Relaxed structures: V3Mo

In V3Mo, every Mo atom was replaced by Cr, Fe, Ru or W. Each began in the structure of V3Mo, and the atoms and the lattice relaxed within its symmetry.

V3Mo (Fm-3m), relaxed in PBEsol (Quantum ESPRESSO):
{"group": "Fm-3m", "cell": {"a": 5.995}, "sites": [["Mo", "4a", 0, 0, 0], ["V", "4b", 0, 0, 0.5], ["V", "8c", 0.25, 0.25, 0.25]]}

V3Fe (Fm-3m), relaxed in PBEsol (Quantum ESPRESSO):
{"group": "Fm-3m", "cell": {"a": 5.755}, "sites": [["Fe", "4a", 0, 0, 0], ["V", "4b", 0, 0, 0.5], ["V", "8c", 0.25, 0.25, 0.25]]}

V3Ru (Fm-3m), relaxed in PBEsol (Quantum ESPRESSO):
{"group": "Fm-3m", "cell": {"a": 5.906}, "sites": [["Ru", "4a", 0, 0, 0], ["V", "4b", 0, 0, 0.5], ["V", "8c", 0.25, 0.25, 0.25]]}

V3Fe (Fm-3m), held on the lattice of V3Mo, spin-polarized, relaxed in PBEsol (Quantum ESPRESSO):
{"group": "Fm-3m", "cell": {"a": 5.995}, "sites": [["Fe", "4a", 0, 0, 0], ["V", "4b", 0, 0, 0.5], ["V", "8c", 0.25, 0.25, 0.25]]}
